Relaxed structures: SrCaHf2O6

In SrCaHf2O6, every Ca atom was replaced by Sn or Pb. Each began in the structure of SrCaHf2O6, and the atoms and the lattice relaxed within its symmetry.

SrPbHf2O6 (Pmm2), unstable to distortion according to a learned potential, relaxed in PBEsol (VASP):
{"group": "Pmm2", "cell": {"a": 4.097, "b": 5.795, "c": 5.853}, "sites": [["Hf", "1c", 0.5, 0, 0.5083], ["Hf", "1d", 0.5, 0.5, 0.9968], ["O", "1a", 0, 0, 0.4664], ["O", "1b", 0, 0.5, 0.9879], ["O", "2h", 0.5, 0.2428, 0.2355], ["O", "2h", 0.5, 0.2661, 0.7248], ["Pb", "1a", 0, 0, 0.0561], ["Sr", "1b", 0, 0.5, 0.5236]]}
